Relaxed structures: ZnWO4

Biaxial strain was applied to ZnWO4 in the (100) plane. Positive strain is tensile. The atoms and the rest of the lattice relaxed, so that the only stress is the imposed one.

ZnWO4 (P2/c), -2% biaxial strain in the (100) plane, relaxed in PBE (VASP):
{"group": "P2/c", "cell": {"a": 4.83, "b": 5.702, "c": 4.879, "beta": 90.69}, "sites": [["O", "4g", 0.2135, 0.1052, 0.9342], ["O", "4g", 0.2554, 0.3781, 0.4038], ["W", "2e", 0, 0.1847, 0.25], ["Zn", "2f", 0.5, 0.317, 0.75]]}

ZnWO4 (P2/c), -1% biaxial strain in the (100) plane, relaxed in PBE (VASP):
{"group": "P2/c", "cell": {"a": 4.783, "b": 5.76, "c": 4.929, "beta": 90.78}, "sites": [["O", "4g", 0.2143, 0.1056, 0.9352], ["O", "4g", 0.2557, 0.3757, 0.403], ["W", "2e", 0, 0.1821, 0.25], ["Zn", "2f", 0.5, 0.3187, 0.75]]}

ZnWO4 (P2/c), +1% biaxial strain in the (100) plane, relaxed in PBE (VASP):
{"group": "P2/c", "cell": {"a": 4.696, "b": 5.877, "c": 5.028, "beta": 90.99}, "sites": [["O", "4g", 0.2157, 0.1063, 0.9374], ["O", "4g", 0.2563, 0.3706, 0.4019], ["W", "2e", 0, 0.1774, 0.25], ["Zn", "2f", 0.5, 0.321, 0.75]]}

ZnWO4 (P2/c), +2% biaxial strain in the (100) plane, relaxed in PBE (VASP):
{"group": "P2/c", "cell": {"a": 4.655, "b": 5.935, "c": 5.078, "beta": 91.12}, "sites": [["O", "4g", 0.2163, 0.1066, 0.9386], ["O", "4g", 0.2566, 0.3681, 0.4016], ["W", "2e", 0, 0.1754, 0.25], ["Zn", "2f", 0.5, 0.3211, 0.75]]}

ZnWO4 (P2/c), +2% biaxial strain in the (100) plane, other dimensions held, relaxed in PBE (VASP):
{"group": "P2/c", "cell": {"a": 4.738, "b": 5.935, "c": 5.078, "beta": 90.89}, "sites": [["O", "4g", 0.2135, 0.1068, 0.9383], ["O", "4g", 0.2553, 0.3669, 0.4011], ["W", "2e", 0, 0.1767, 0.25], ["Zn", "2f", 0.5, 0.3174, 0.75]]}
